Relaxed structures: HfZrN2O

One point defect at a time was put into HfZrN2O: O vacancy; Zr vacancy. The perfect cell has 25 atoms. Its lattice was held, and the atoms relaxed.

HfZrN2O (I4mm), relaxed in r2SCAN+D3(BJ):
{"group": "I4mm", "cell": {"a": 3.993, "c": 10.94}, "sites": [["Hf", "2a", 0, 0, 0.9961], ["N", "4b", 0, 0.5, 0.0659], ["O", "2a", 0, 0, 0.8188], ["Zr", "2a", 0, 0, 0.6397]]}

A neutral O vacancy in HfZrN2O (I4mm), 25-atom cell, relaxed in r2SCAN:
{"group": "I4", "cell": {"a": 8.947, "c": 10.955}, "sites": [["Hf", "2a", 0, 0, 0.3947], ["Hf", "8c", 0.098, 0.7023, 0.9019], ["N", "4b", 0, 0.5, 0.4713], ["N", "8c", 0.1003, 0.1986, 0.4644], ["N", "8c", 0.1003, 0.1986, 0.978], ["O", "8c", 0.0893, 0.7093, 0.7241], ["Zr", "2a", 0, 0, 0.051], ["Zr", "8c", 0.098, 0.7026, 0.5446]]}

A neutral O vacancy in HfZrN2O (I4mm), 25-atom cell, relaxed in PBEsol:
{"group": "I4", "cell": {"a": 8.905, "c": 10.921}, "sites": [["Hf", "2a", 0, 0, 0.2083], ["Hf", "8c", 0.098, 0.2977, 0.7016], ["N", "4b", 0, 0.5, 0.1321], ["N", "8c", 0.1003, 0.8013, 0.139], ["N", "8c", 0.1003, 0.8014, 0.6253], ["O", "8c", 0.0893, 0.2909, 0.8797], ["Zr", "2a", 0, 0, 0.5533], ["Zr", "8c", 0.098, 0.2974, 0.0591]]}

A neutral O vacancy in HfZrN2O (I4mm), 25-atom cell, relaxed in r2SCAN+D3(BJ):
{"group": "I4", "cell": {"a": 8.928, "c": 10.94}, "sites": [["Hf", "2a", 0, 0, 0.5918], ["Hf", "8c", 0.0977, 0.7026, 0.1001], ["N", "4b", 0, 0.5, 0.1695], ["N", "8c", 0.1004, 0.1986, 0.662], ["N", "8c", 0.1004, 0.1985, 0.1769], ["O", "8c", 0.0883, 0.7103, 0.9224], ["Zr", "2a", 0, 0, 0.2504], ["Zr", "8c", 0.0978, 0.7029, 0.7428]]}

A neutral Zr vacancy in HfZrN2O (I4mm), 25-atom cell, spin-polarized, relaxed in r2SCAN:
{"group": "I4", "cell": {"a": 8.947, "c": 10.955}, "sites": [["Hf", "2a", 0, 0, 0.396], ["Hf", "8c", 0.0992, 0.7021, 0.902], ["N", "4b", 0, 0.5, 0.4726], ["N", "8c", 0.1018, 0.2009, 0.4737], ["N", "8c", 0.1033, 0.2078, 0.9634], ["O", "2a", 0, 0, 0.2295], ["O", "8c", 0.0957, 0.7, 0.7253], ["Zr", "8c", 0.0982, 0.7012, 0.5478]]}

A neutral Zr vacancy in HfZrN2O (I4mm), 25-atom cell, spin-polarized, relaxed in PBEsol (doubtful):
{"group": "I4", "cell": {"a": 8.905, "c": 10.921}, "sites": [["Hf", "2a", 0, 0, 0.2034], ["Hf", "8c", 0.0986, 0.2961, 0.7018], ["N", "4b", 0, 0.5, 0.13], ["N", "8c", 0.1002, 0.7986, 0.1281], ["N", "8c", 0.1039, 0.7914, 0.6424], ["O", "2a", 0, 0, 0.3715], ["O", "8c", 0.0987, 0.3013, 0.8789], ["Zr", "8c", 0.1003, 0.3005, 0.0565]]}

A neutral Zr vacancy in HfZrN2O (I4mm), 25-atom cell, spin-polarized, relaxed in r2SCAN+D3(BJ):
{"group": "I4", "cell": {"a": 8.928, "c": 10.94}, "sites": [["Hf", "2a", 0, 0, 0.5926], ["Hf", "8c", 0.0989, 0.7025, 0.1004], ["N", "4b", 0, 0.5, 0.171], ["N", "8c", 0.1018, 0.2007, 0.6711], ["N", "8c", 0.1032, 0.2072, 0.1629], ["O", "2a", 0, 0, 0.4257], ["O", "8c", 0.0945, 0.7014, 0.9236], ["Zr", "8c", 0.098, 0.7015, 0.7461]]}
